Computed properties of In5GaAs4Sb2 (P3m1)

The starting structure is that of InAs (F-43m), with 1/3 of the As replaced by Sb and 1/6 of the In replaced by Ga in one ordered arrangement.

Structure relaxed by r2SCAN in our DFT code. Relaxed separately: the hybrid HISS (our DFT code) and PBEsol (our DFT code).

Computing times, on virtual CPUs of a shared AMD EPYC server
Method | k-points | One run
r2SCAN (our DFT code) | 7×7×1 | 71 s on 1 CPU
r2SCAN (VASP) | 7×7×1 | not given
PBEsol (our DFT code) | 7×7×1 | 46 s on 1 CPU
r2SCAN+SOC (our DFT code) | 7×7×1 | 2.3 min on 2 CPUs
HISS (our DFT code) | 4×4×1 | 2.2 min on 2 CPUs
One run is the wall time to compute the 12-atom cell from scratch, at fixed geometry with those k-points, plus any analysis of its bands, orbitals and charges, which differs between methods. Semilocal runs correct the energies, forces and stresses of HISS (our DFT code) for a coarse k-mesh, and a single run's time leaves them out.

The hardness isn't simulated, but is estimated as 0.151 times the shear modulus, by Teter's empirical rule. In tests on known covalent crystals, that was typically within 20% of the measured hardness, and at times 50% off. It leaves out the hardening of real samples by alloying, dopants and other defects. HISS is a doubly range-separated hybrid on PBE, with exact exchange only at middle range.

data_In5GaAs4Sb2
_symmetry_space_group_name_H-M 'P3m1'
_symmetry_Int_Tables_number 156
_cell_length_a 4.377
_cell_length_b 4.377
_cell_length_c 21.509
_cell_angle_alpha 90
_cell_angle_beta 90
_cell_angle_gamma 120
loop_
_atom_site_label
_atom_site_fract_x
_atom_site_fract_y
_atom_site_fract_z
Ga1 0.6667 0.3333 0.709
As1 0 0 0.9859
As2 0 0 0.514
As3 0.3333 0.6667 0.6773
As4 0.6667 0.3333 0.8234
In1 0.3333 0.6667 0.0255
In2 0.6667 0.3333 0.2092
In3 0 0 0.3919
In4 0.3333 0.6667 0.554
In5 0 0 0.8625
Sb1 0.3333 0.6667 0.1574
Sb2 0.6667 0.3333 0.3397

At 0 K, PBEsol finds no imaginary vibration at the zone centre.

Property | Method and value
Formation energy (eV/atom) | r2SCAN gives −0.301, PBEsol gives −0.129
Volume per atom (Å³) | r2SCAN gives 29.74, HISS gives 29.08, PBEsol gives 29.35
Bulk modulus (GPa) | PBEsol gives 51
Vickers hardness estimate (GPa) | PBEsol gives 3.8

It has no band gap in r2SCAN. It has none in HISS either. The hybrid HSE06 in our DFT code has no result, as its electronic state failed the program's own checks.